HfTiV2Mo8 (Pmm2)

HfTiV2Mo8 was modelled from TiCr2 (Fd-3m) by replacing 75% of the Ti by V in an ordered pattern, then replacing Cr by Mo, then replacing 33.3% of the V by Hf in an ordered pattern.

Method
r2SCAN: meta-GGA DFT (VASP), gave the structure
PBEsol: plane-wave DFT (GPAW), relaxed for itself
PET-OMat-S: machine-learned potential, relaxed for itself
LDA: plane-wave DFT (VASP), at the r2SCAN geometry

Computing times, on virtual CPUs of a shared Intel Xeon server
Method | k-points | One run
r2SCAN (VASP) | 7×7×5 | not given
r2SCAN (GPAW) | 7×7×5 | 6.5 min on 8 CPUs
PBEsol (GPAW) | 7×7×5 | 3.1 min on 8 CPUs
LDA (VASP) | 7×7×5 | not given
OFR2 (VASP) | 7×7×5 | not given
PET-OMat-S | n/a | under 1 s on 1 CPU
One run is the wall time to compute the 12-atom cell from scratch, at fixed geometry with those k-points, plus any analysis of its bands, orbitals and charges, which differs between methods.

The density of states is a broadened average over interpolated bands, and can be 20% or more from the value at the Fermi level itself.

Properties
Formation energy (eV/atom): r2SCAN gives 0.141, PBEsol gives 0.143, PET-OMat-S gives 0.145
Volume per atom (Å³): r2SCAN gives 16.74, PBEsol gives 16.36, PET-OMat-S gives 16.89
Bulk modulus (GPa): PET-OMat-S gives 190
Density of states within 0.4 eV of E_F (states/eV per atom): r2SCAN gives 0.89, PBEsol gives 1.00, LDA gives 1.04

It has no band gap in r2SCAN, and the states at the Fermi level are mainly Mo d and V d.

Stability
At 0 K, PET-OMat-S finds no imaginary vibration in a supercell of 48 atoms. In r2SCAN it is unstable against its elements.

Structure
data_HfTiV2Mo8
_symmetry_space_group_name_H-M 'Pmm2'
_symmetry_Int_Tables_number 25
_cell_length_a 5.218
_cell_length_b 5.226
_cell_length_c 7.368
_cell_angle_alpha 90
_cell_angle_beta 90
_cell_angle_gamma 90
loop_
_atom_site_label
_atom_site_fract_x
_atom_site_fract_y
_atom_site_fract_z
Hf1 0 0.5 0.25
V1 0.5 0 0.7524
V2 0 0 0.4997
Ti1 0.5 0.5 0.9986
Mo1 0 0.2478 0.8695
Mo2 0.5 0.2475 0.3804
Mo3 0.251 0.5 0.6271
Mo4 0.2513 0 0.1227